Trigonal Sr2GdIrO6 from first principles

The starting structure is that of Ba2LaIrO6 (R-3), with La replaced by Gd, and Ba replaced by Sr.

Method
VASP relaxed the atoms and the lattice in PBE+U, with PBE PAW potentials (O, Sr_sv, Gd, Ir), a 520 eV cutoff, Gaussian smearing of 0.05 eV, U = 6 eV on Gd f and 5×5×5 k-points along the computed cell's own vectors. The spins are collinear and spin–orbit coupling is left out, so no moment has an orbital part. An atom's moment is the part within a sphere round it, so the atoms' moments needn't add up to the cell's. In a test, a search of spin orders like the one below ended with antiparallel spins for three in four known antiferromagnets, and with parallel ones for seven in eight ferromagnets.

Computing times, on virtual CPUs of a shared server
Method | k-points | Work | Runs | Total CPU time
PBE+U (VASP) | 5×5×5 | 1 cell of 10 atoms, relaxed | 7 | 4.3 h
A total includes any relaxation, mostly from another method's geometry, and further runs for band edges, spin states, other properties or references, whose cells and meshes can differ.

The PBE+U formation energy is against the pure elements, each relaxed by the same method. It includes the fitted corrections of Wang et al. (2021) that the Materials Project uses: −0.687 eV for each O. In a test on known compounds, such values lay typically 0.05 eV per atom from measured enthalpies, and over 0.18 in one case of ten. It doesn't show whether the crystal is stable against other compounds.

Structure
The crystal is trigonal (R-3). Its 10-atom cell in fractional coordinates:
a, b, c = 5.832, 5.832, 5.832 Å; α, β, γ = 61.31°, 61.31°, 61.31°
O 0.1958 0.3378 0.7257
O 0.7257 0.1958 0.3378
O 0.3378 0.7257 0.1958
O 0.8042 0.6622 0.2743
O 0.2743 0.8042 0.6622
O 0.6622 0.2743 0.8042
Sr 0.2572 0.2572 0.2572
Sr 0.7428 0.7428 0.7428
Gd 0 0 0
Ir 0.5 0.5 0.5

Spin moments in μB, in the same order of atoms:
PBE+U: −0.12 −0.12 −0.12 −0.12 −0.12 −0.12 −0.01 −0.01 6.83 −1.14

Results
Net spin moment of the 10-atom cell: PBE+U gives 5.00 μB
Formation energy: PBE+U gives −2.734 eV/atom
Volume: PBE+U gives 14.44 Å³ per atom

In PBE+U the state given has antiparallel spins that don't cancel, and no gap or one of under 0.1 eV. Its spins started with sizes of 7 μB on Gd and 1 μB on Ir. The crystal was first relaxed from a start with parallel spins, and two other patterns of signs were then tried at that geometry. The lower lay 20 meV per atom of Gd or Ir below the first state, so it was relaxed in its turn and is the one given. The first had parallel spins, with a net moment of 9.00 μB for this cell. An order that wasn't tried may lie lower. The relaxation kept the symmetry of the atoms and their starting spins. Any distortions of under 0.02 Å were then averaged out.